Relaxed structures: Sb3As

Biaxial strain was applied to Sb3As in the (0001) plane. Positive strain is tensile. The atoms and the rest of the lattice relaxed, so that the only stress is the imposed one.

Sb3As (R-3m), -1.5% biaxial strain in the (0001) plane, relaxed in PBE (VASP):
{"group": "R-3m", "cell": {"a": 8.384, "c": 11.603}, "sites": [["As", "6c", 0, 0, 0.2769], ["Sb", "18h", 0.0087, 0.5044, 0.2677]]}

Sb3As (R-3m), +1.5% biaxial strain in the (0001) plane, relaxed in PBE (VASP):
{"group": "R-3m", "cell": {"a": 8.64, "c": 11.193}, "sites": [["As", "6c", 0, 0, 0.2727], ["Sb", "18h", 0.0122, 0.5061, 0.2692]]}

Sb3As (R-3m), +3% biaxial strain in the (0001) plane, relaxed in PBE (VASP):
{"group": "R-3m", "cell": {"a": 8.767, "c": 10.991}, "sites": [["As", "6c", 0, 0, 0.2704], ["Sb", "18h", 0.0148, 0.5074, 0.2701]]}

Sb3As (R-3m), +3% biaxial strain in the (0001) plane, other dimensions held, relaxed in PBE (VASP):
{"group": "R-3m", "cell": {"a": 8.767, "c": 11.385}, "sites": [["As", "6c", 0, 0, 0.2749], ["Sb", "18h", 0.0145, 0.5072, 0.271]]}
